ScPdSi (P-6m2)

The starting structure is a calculated one from the Alexandria database (agm002188248).

How was it computed?
The DFT code relaxed the cell in r2SCAN, with the DFT code's soft PAW datasets, plane waves to 500 eV, Gaussian smearing of 0.1 eV. A copy was also relaxed with PBEsol.

Computing times, on virtual CPUs of a shared AMD EPYC server
Method | k-points | One run
r2SCAN | 10×10×6 | 51 s on 1 CPU
PBEsol | 10×10×6 | 32 s on 1 CPU
r2SCAN+rVV10 | 10×10×6 | 36 s on 1 CPU
HSE06 | 8×8×5 | 75 s on 4 CPUs
One run is the wall time to compute the 6-atom cell from scratch, at fixed geometry with those k-points, plus any analysis of its bands, orbitals and charges, which differs between methods.

The plasma energy is the unscreened one, from the bands' slopes on the Fermi surface, which was sampled on a fine grid of its own, and not on the k-mesh. It is not the plasmon's energy, which is shifted by transitions between bands. Among metals that have been measured, Drude fits to optical data mostly come within 10% of such values for simple and noble metals. They are up to about 40% lower for transition metals and their compounds, and lower still for strongly correlated ones. The mean over directions is a root mean square. The resistivity is only the part that phonons cause in a perfect, ordered crystal, by the Boltzmann equation with harmonic phonons and no thermal expansion. In tests, half of 74 compounds measured 1.1 to 2 times r2SCAN's value, or 1.2 to 2.1 times PBEsol's, in part from their defects. A quarter measured more, carbides often several times as much, and a few about a third less than was computed. The mean over directions is the inverse of the mean conductivity, and is near a polycrystal's value.

Where are the atoms?
The crystal is hexagonal, P-6m2 (No. 187), with a = 4.244 Å, c = 6.373 Å. Its sites are Si 2i (2/3, 1/3, 0.288); Sc 1a (0, 0, 0), 1b (0, 0, 1/2); Pd 2h (1/3, 2/3, 0.241).

What does the calculation predict?
Method | Formation energy (eV/atom) | Volume per atom (Å³) | Resistivity from phonons at 300 K (mean over directions), in μΩ cm | Drude plasma energy (mean over directions), in eV
r2SCAN | −0.983 | 16.57 | n/a | 3.92
PBEsol | −1.001 | 16.16 | 47.6 | 3.73

It has no band gap in r2SCAN. It has none in HSE06 either.

What has been measured?
A sample of this composition has been made, with a cell that fits Pnma (Shinoda et al., 2023).

What is known of its stability?
At 0 K, r2SCAN finds no imaginary vibration in a supercell of 192 atoms, though the machine-learned potential PET-OMAD-S finds it unstable, with imaginary vibration in a supercell of 48 atoms (down to 37i cm⁻¹).